Relaxed structures: RhCo2Ni

In RhCo2Ni, every Rh atom was replaced by Cu, Pd, Ag or Ir. Each began in the structure of RhCo2Ni, and the atoms and the lattice relaxed within its symmetry.

RhCo2Ni (Pmm2), spin-polarized, relaxed in vdW-DF-C09 (SIESTA):
{"group": "Pmm2", "cell": {"a": 2.564, "b": 4.081, "c": 4.369}, "sites": [["Co", "1a", 0, 0, 0.3414], ["Co", "1c", 0.5, 0, 0.8225], ["Ni", "1b", 0, 0.5, 0.6683], ["Rh", "1d", 0.5, 0.5, 0.1678]]}

CuCo2Ni (Pmm2), spin-polarized, relaxed in vdW-DF-C09 (SIESTA):
{"group": "Pmm2", "cell": {"a": 2.464, "b": 4.065, "c": 4.262}, "sites": [["Co", "1a", 0, 0, 0.3357], ["Co", "1c", 0.5, 0, 0.8308], ["Cu", "1d", 0.5, 0.5, 0.1663], ["Ni", "1b", 0, 0.5, 0.6673]]}

PdCo2Ni (Pmm2), spin-polarized, relaxed in vdW-DF-C09 (SIESTA):
{"group": "Pmm2", "cell": {"a": 2.578, "b": 4.116, "c": 4.392}, "sites": [["Co", "1a", 0, 0, 0.3479], ["Co", "1c", 0.5, 0, 0.8191], ["Ni", "1b", 0, 0.5, 0.6667], ["Pd", "1d", 0.5, 0.5, 0.1663]]}

AgCo2Ni (Pmm2), spin-polarized, relaxed in vdW-DF-C09 (SIESTA):
{"group": "Pmm2", "cell": {"a": 2.584, "b": 4.186, "c": 4.495}, "sites": [["Ag", "1d", 0.5, 0.5, 0.1608], ["Co", "1a", 0, 0, 0.3612], ["Co", "1c", 0.5, 0, 0.8144], ["Ni", "1b", 0, 0.5, 0.6637]]}

IrCo2Ni (Pmm2), spin-polarized, relaxed in vdW-DF-C09 (SIESTA):
{"group": "Pmm2", "cell": {"a": 2.584, "b": 4.086, "c": 4.371}, "sites": [["Co", "1a", 0, 0, 0.3388], ["Co", "1c", 0.5, 0, 0.8225], ["Ir", "1d", 0.5, 0.5, 0.1693], ["Ni", "1b", 0, 0.5, 0.6694]]}

AgCo2Ni (Pmm2), held on the lattice of RhCo2Ni, spin-polarized, relaxed in PBE (GPAW):
{"group": "Pmm2", "cell": {"a": 2.601, "b": 4.143, "c": 4.432}, "sites": [["Ag", "1d", 0.5, 0.5, 0.1642], ["Co", "1a", 0, 0, 0.3545], ["Co", "1c", 0.5, 0, 0.8147], ["Ni", "1b", 0, 0.5, 0.6666]]}

AgCo2Ni (Pmm2), held on the lattice of RhCo2Ni, spin-polarized, relaxed in vdW-DF-C09 (SIESTA):
{"group": "Pmm2", "cell": {"a": 2.564, "b": 4.081, "c": 4.368}, "sites": [["Ag", "1d", 0.5, 0.5, 0.1645], ["Co", "1a", 0, 0, 0.3544], ["Co", "1c", 0.5, 0, 0.814], ["Ni", "1b", 0, 0.5, 0.6671]]}
